Relaxed structures: Sc4PdIn3

Films of Sc4PdIn3 with (110) faces were cut to different thicknesses. Each has the bulk's composition, and bare surfaces. Indices refer to the conventional cell of the ordered crystal (P4/mmm). The in-plane lattice was held at the bulk's, and all atoms relaxed.

The (110) surface of Sc4PdIn3 (P4/mmm), 4.6 Å film, relaxed in r2SCAN:
16
Lattice="15.5426 0 0 0 4.6797 0 0 0 15.3244" pbc="T T F"
Sc 1.626 2.34 6.479
Sc 5.747 2.34 6.453
Sc 9.796 2.34 6.453
Sc 13.917 2.34 6.479
In 3.696 0 6.555
In 7.771 0 6.56
In 11.846 0 6.555
Pd 0 0 6.787
Pd 0 2.34 8.538
Sc 1.626 0 8.846
Sc 13.917 0 8.846
In 3.696 2.34 8.77
In 7.771 2.34 8.764
In 11.846 2.34 8.77
Sc 5.747 0 8.872
Sc 9.796 0 8.872

The (110) surface of Sc4PdIn3 (P4/mmm), 4.6 Å film, relaxed in PBEsol:
16
Lattice="15.2747 0 0 0 4.6485 0 0 0 15.3244" pbc="T T F"
Sc 5.682 2.324 6.411
Sc 9.593 2.324 6.411
In 7.637 0 6.549
Sc 1.623 2.324 6.487
Sc 13.652 2.324 6.487
In 3.676 0 6.56
In 11.599 0 6.56
Pd 0 0 6.795
Pd 0 2.324 8.53
Sc 1.623 0 8.838
Sc 13.652 0 8.838
In 3.676 2.324 8.765
In 7.637 2.324 8.776
In 11.599 2.324 8.765
Sc 5.682 0 8.914
Sc 9.593 0 8.914

The (110) surface of Sc4PdIn3 (P4/mmm), 7.0 Å film, relaxed in r2SCAN:
24
Lattice="15.5426 0 0 0 4.6797 0 0 0 17.6488" pbc="T T F"
In 3.715 0 6.412
In 7.771 0 6.44
In 11.827 0 6.412
Sc 1.643 2.34 6.457
Sc 5.742 2.34 6.48
Sc 9.801 2.34 6.48
Sc 13.899 2.34 6.457
Pd 0 0 6.762
Sc 1.634 0 8.824
Sc 5.705 0 8.824
Sc 9.837 0 8.824
Sc 13.909 0 8.824
Pd 0 2.34 8.824
In 3.674 2.34 8.824
In 7.771 2.34 8.824
In 11.869 2.34 8.824
Pd 0 0 10.887
In 3.715 0 11.237
In 7.771 0 11.209
In 11.827 0 11.237
Sc 1.643 2.34 11.191
Sc 5.742 2.34 11.168
Sc 9.801 2.34 11.168
Sc 13.899 2.34 11.191

The (110) surface of Sc4PdIn3 (P4/mmm), 7.0 Å film, relaxed in PBEsol:
24
Lattice="15.2747 0 0 0 4.6485 0 0 0 17.6488" pbc="T T F"
In 3.657 0 6.424
In 7.637 0 6.448
In 11.618 0 6.424
Sc 1.613 2.324 6.466
Sc 5.637 2.324 6.506
Sc 9.638 2.324 6.506
Sc 13.661 2.324 6.466
Pd 0 0 6.768
Sc 1.618 0 8.824
Sc 5.611 0 8.824
Sc 9.664 0 8.824
Sc 13.657 0 8.824
Pd 0 2.324 8.824
In 3.611 2.324 8.824
In 7.637 2.324 8.824
In 11.664 2.324 8.824
Pd 0 0 10.88
Sc 5.637 2.324 11.143
Sc 9.638 2.324 11.143
In 3.657 0 11.224
In 7.637 0 11.2
In 11.618 0 11.224
Sc 1.613 2.324 11.183
Sc 13.661 2.324 11.183

The (110) surface of Sc4PdIn3 (P4/mmm), 9.3 Å film, relaxed in r2SCAN:
32
Lattice="15.5426 0 0 0 4.6797 0 0 0 19.9731" pbc="T T F"
In 3.709 0 6.441
In 11.834 0 6.441
Sc 1.618 2.34 6.445
Sc 5.761 2.34 6.442
Sc 9.782 2.34 6.442
Sc 13.925 2.34 6.445
In 7.771 0 6.503
Pd 0 0 6.764
In 3.674 2.34 8.741
In 11.869 2.34 8.741
Sc 1.624 0 8.824
Sc 13.919 0 8.824
Pd 0 2.34 8.789
In 7.771 2.34 8.784
Sc 5.697 0 8.869
Sc 9.846 0 8.869
Sc 1.624 2.34 11.149
Sc 5.697 2.34 11.104
Sc 9.846 2.34 11.104
Sc 13.919 2.34 11.149
Pd 0 0 11.185
In 3.674 0 11.232
In 7.771 0 11.189
In 11.869 0 11.232
Pd 0 2.34 13.209
Sc 1.618 0 13.529
Sc 5.761 0 13.531
Sc 9.782 0 13.531
Sc 13.925 0 13.529
In 3.709 2.34 13.532
In 7.771 2.34 13.47
In 11.834 2.34 13.532

The (110) surface of Sc4PdIn3 (P4/mmm), 9.3 Å film, relaxed in PBEsol:
32
Lattice="15.2747 0 0 0 4.6485 0 0 0 19.9731" pbc="T T F"
In 3.65 0 6.461
In 7.637 0 6.52
In 11.625 0 6.461
Sc 1.598 2.324 6.461
Sc 5.66 2.324 6.461
Sc 9.615 2.324 6.461
Sc 13.677 2.324 6.461
Pd 0 0 6.776
Sc 1.605 0 8.833
Sc 13.669 0 8.833
Pd 0 2.324 8.78
In 3.615 2.324 8.755
In 7.637 2.324 8.788
In 11.659 2.324 8.755
Sc 5.603 0 8.875
Sc 9.671 0 8.875
Sc 1.605 2.324 11.14
Sc 5.603 2.324 11.098
Sc 9.671 2.324 11.098
Sc 13.669 2.324 11.14
Pd 0 0 11.193
In 3.615 0 11.218
In 7.637 0 11.185
In 11.659 0 11.218
Pd 0 2.324 13.197
Sc 1.598 0 13.512
Sc 5.66 0 13.512
Sc 9.615 0 13.512
Sc 13.677 0 13.512
In 3.65 2.324 13.512
In 7.637 2.324 13.453
In 11.625 2.324 13.512

The (110) surface of Sc4PdIn3 (P4/mmm), 11.6 Å film, relaxed in r2SCAN:
40
Lattice="15.5426 0 0 0 4.6797 0 0 0 22.2975" pbc="T T F"
In 3.714 0 6.416
In 11.829 0 6.416
In 7.771 0 6.484
Sc 1.641 2.34 6.451
Sc 5.744 2.34 6.469
Sc 9.799 2.34 6.469
Sc 13.902 2.34 6.451
Pd 0 0 6.765
Sc 1.627 0 8.817
Sc 5.702 0 8.847
Sc 9.841 0 8.847
Sc 13.916 0 8.817
Pd 0 2.34 8.803
In 3.674 2.34 8.762
In 7.771 2.34 8.794
In 11.868 2.34 8.762
Pd 0 0 11.149
In 3.674 0 11.149
In 7.771 0 11.149
In 11.868 0 11.149
Sc 1.626 2.34 11.149
Sc 5.708 2.34 11.149
Sc 9.835 2.34 11.149
Sc 13.916 2.34 11.149
Sc 1.627 0 13.48
Sc 5.702 0 13.451
Sc 9.841 0 13.451
Sc 13.916 0 13.48
Pd 0 2.34 13.494
In 3.674 2.34 13.536
In 7.771 2.34 13.504
In 11.868 2.34 13.536
Pd 0 0 15.533
In 7.771 0 15.814
Sc 1.641 2.34 15.846
Sc 5.744 2.34 15.828
Sc 9.799 2.34 15.828
Sc 13.902 2.34 15.846
In 3.714 0 15.881
In 11.829 0 15.881

The (110) surface of Sc4PdIn3 (P4/mmm), 11.6 Å film, relaxed in PBEsol:
40
Lattice="15.2747 0 0 0 4.6485 0 0 0 22.2975" pbc="T T F"
In 3.655 0 6.449
In 11.62 0 6.449
In 7.637 0 6.508
Sc 1.613 2.324 6.473
Sc 5.649 2.324 6.497
Sc 9.626 2.324 6.497
Sc 13.662 2.324 6.473
Pd 0 0 6.783
Sc 1.608 0 8.833
Sc 13.666 0 8.833
Pd 0 2.324 8.806
In 3.615 2.324 8.779
In 7.637 2.324 8.809
In 11.66 2.324 8.779
Sc 5.608 0 8.856
Sc 9.667 0 8.856
Pd 0 0 11.149
In 3.617 0 11.149
In 7.637 0 11.149
In 11.657 0 11.149
Sc 1.608 2.324 11.149
Sc 5.612 2.324 11.149
Sc 9.663 2.324 11.149
Sc 13.667 2.324 11.149
Sc 5.608 0 13.442
Sc 9.667 0 13.442
Sc 1.608 0 13.464
Sc 13.666 0 13.464
Pd 0 2.324 13.491
In 3.615 2.324 13.519
In 7.637 2.324 13.488
In 11.66 2.324 13.519
Pd 0 0 15.515
In 3.655 0 15.849
In 7.637 0 15.789
In 11.62 0 15.849
Sc 1.613 2.324 15.824
Sc 5.649 2.324 15.8
Sc 9.626 2.324 15.8
Sc 13.662 2.324 15.824
